Trigonal HfMoNbS6 from first principles

HfMoNbS6 was built from HfZrNbS6 (P3m1; itself made from HfS2 by substitution) by replacing Zr by Mo.

How was it computed?
We optimised the atoms and lattice with plane-wave PBE+D3(BJ) in VASP, keeping the symmetry.

Computing times, on virtual CPUs of a shared server
Method | k-points | One run
PBE+D3(BJ) (VASP) | 10×10×2 | 4 min on 2 CPUs
One run is the wall time to compute the 9-atom cell from scratch, at fixed geometry with those k-points, plus any analysis of its bands, orbitals and charges, which differs between methods.

A machine-learned potential finds that this structure, once disturbed, distorts and gains at least 33 meV per atom. The density of states is a broadened average over interpolated bands, and can be 20% or more from the value at the Fermi level itself. The formation energy's elemental references include the S8 molecule.

Where are the atoms?
The crystal is trigonal (P3m1). Its primitive cell in extended XYZ format, in Å:
9
Lattice="-1.6896 -2.9265 0 3.3792 0 0 0 0 17.0508" pbc="T T T"
S 0 -1.951 4.183
S 1.69 -0.975 1.586
S 0 -1.951 9.784
S 1.69 -0.975 7.126
S 0 -1.951 15.584
S 1.69 -0.975 12.889
Mo 0 0 5.657
Nb 0 0 0.057
Hf 0 0 11.338

What does the calculation predict?
Method | Formation energy (eV/atom) | Volume per atom (Å³) | Density of states at E_F (states/eV per atom)
PBE+D3(BJ) | −1.133 | 18.74 | 0.39

It has no band gap in PBE+D3(BJ), and the states at the Fermi level are mainly Nb d, Mo d and S p.